Relaxed structures: GeO2

One point defect at a time was put into GeO2: O vacancy; Ge vacancy; Ge interstitial. The perfect cell has 27 atoms. Its lattice was held, and the atoms relaxed.

A neutral O vacancy in GeO2 (P3121), 27-atom cell, relaxed in PBE (GPAW):
26
Lattice="2.5429 -4.4044 -5.7871 -5.0857 0 -5.7871 2.5429 4.4044 -5.7871" pbc="T T T"
Ge -0.97 1.995 -13.36
O 0.49 -1.7 -12.097
O -1.983 2.646 -12.018
Ge -1.178 -1.993 -11.537
O -1.807 -0.4 -11.057
O 3.376 -0.371 -11.04
O 1.196 1.293 -10.262
O -1.237 -3.032 -10.083
Ge -2.766 0.02 -9.609
Ge 2.364 0.085 -9.638
O 1.331 -1.281 -9.139
O -1.314 3.109 -9.089
O 0.86 -4.029 -8.333
O -1.727 0.427 -8.218
O 3.377 0.473 -8.203
Ge 1.37 -2.418 -7.77
Ge -1.142 2.019 -7.685
O 0.537 1.773 -7.161
O 2.999 -2.7 -7.107
O 0.263 -1.82 -6.513
Ge -1.424 -2.122 -5.99
Ge 1.412 2.422 -5.745
O -1.843 -0.477 -5.369
O 1.23 1.331 -4.333
Ge -2.749 -0.041 -3.913
O 1.37 -1.365 -3.244

A neutral Ge vacancy in GeO2 (P3121), 27-atom cell, spin-polarized, relaxed in PBE (GPAW):
26
Lattice="2.5429 -4.4044 -5.7871 -5.0857 0 -5.7871 2.5429 4.4044 -5.7871" pbc="T T T"
Ge -1.147 2.041 -13.549
O 0.522 1.806 -12.97
O -2.039 -2.502 -12.386
O 0.109 -2.144 -12.301
O -2.073 2.692 -12.172
O -1.891 -0.518 -11.437
O 3.223 -0.438 -11.124
O 1.219 1.32 -10.152
O -1.222 -2.902 -9.893
Ge -2.705 -0.125 -9.871
Ge 2.327 0.013 -9.651
O 1.409 -1.387 -9.06
O -1.265 3.163 -9.071
O -1.552 0.301 -8.567
O 3.392 0.442 -8.298
O 0.914 -3.951 -8.112
Ge -1.228 1.891 -7.823
Ge 1.489 -2.341 -7.556
O 0.416 1.665 -7.157
O 0.472 -1.621 -6.275
Ge 1.348 2.391 -5.825
Ge -1.188 -1.947 -5.738
O -1.796 -0.361 -5.195
O 1.352 1.318 -4.4
Ge -2.705 0.094 -3.722
O 1.235 -1.298 -3.391

A neutral Ge interstitial in GeO2 (P3121), 27-atom cell, relaxed in PBE (GPAW):
28
Lattice="2.5429 -4.4044 -5.7871 -5.0857 0 -5.7871 2.5429 4.4044 -5.7871" pbc="T T T"
Ge -1.352 1.939 -13.729
O 0.258 1.604 -13.059
O -0.524 -2.482 -12.929
Ge -0.534 -1.81 -11.272
O 1.072 -1.095 -11.336
O -1.908 -0.646 -11.305
O 3.464 -0.371 -11.073
O 1.043 1.355 -10.144
O -1.045 -2.966 -10.021
Ge 1.969 -0.188 -9.956
Ge -2.798 -0.074 -9.847
O -1.521 3.16 -9.254
O 1.274 -1.342 -8.746
O -1.519 0.306 -8.689
O 3.015 0.423 -8.475
Ge -1.474 1.949 -7.953
Ge 1.274 -0.463 -7.124
O 0.107 1.675 -7.145
Ge 1.682 -3.472 -6.947
O 2.832 2.653 -6.565
O 0.274 -2.14 -6.437
Ge -1.422 -2.124 -5.866
Ge 1.209 2.365 -5.901
O -1.928 -0.477 -5.398
O 1.227 1.312 -4.456
Ge -2.75 -0.09 -3.84
O 1.153 -1.311 -3.507
O -1.691 -0.09 -2.439
